Trigonal HfTi4N5 from first principles

The starting structure is that of TiN (Fm-3m), with 1/5 of the Ti replaced by Hf in one ordered arrangement.

PBEsol: plane-wave DFT (VASP), gave the structure
PET-OMAD-S: machine-learned potential, relaxed for itself

Computing times, on virtual CPUs of a shared server
Method | k-points | One run
PBEsol (VASP) | 11×11×11 | 3.1 min on 8 CPUs
PET-OMAD-S | n/a | under 1 s on 1 CPU
One run is the wall time to compute the 10-atom cell from scratch, at fixed geometry with those k-points, plus any analysis of its bands, orbitals and charges, which differs between methods.

The density of states is a broadened average over interpolated bands, and can be 20% or more from the value at the Fermi level itself. The k-mesh alone can make changes of about 3% in the density of states, so its trend here is hardly resolved.

The crystal is trigonal (R-3m). Its primitive cell in POSCAR format:
HfTi4N5
1.0
1.5126 -2.6199 0
-3.0252 0 0
1.5126 0.8733 -12.2825
N Ti Hf
5 4 1
Direct
0.1016 0.2032 0.3049
0.5 0 0.5
0.8984 0.7968 0.6951
0.2973 0.5945 0.8918
0.7027 0.4055 0.1082
0.4027 0.8053 0.208
0.8006 0.6011 0.4017
0.1994 0.3989 0.5983
0.5973 0.1947 0.792
0 0 0

Formation energy (eV/atom): PBEsol gives −1.938, PET-OMAD-S gives −1.941
Volume per atom (Å³): PBEsol gives 9.73, PET-OMAD-S gives 9.71
Bulk modulus (GPa): PET-OMAD-S gives 263
Density of states at E_F (states/eV per atom): PBEsol gives 0.42

It has no band gap in PBEsol, and the states at the Fermi level are mainly Ti d.

A sample of this composition has been made, with a cell that fits Fm-3m (Prokhorov et al., 2019).

At 0 K, PET-OMAD-S finds no imaginary vibration in a supercell of 40 atoms.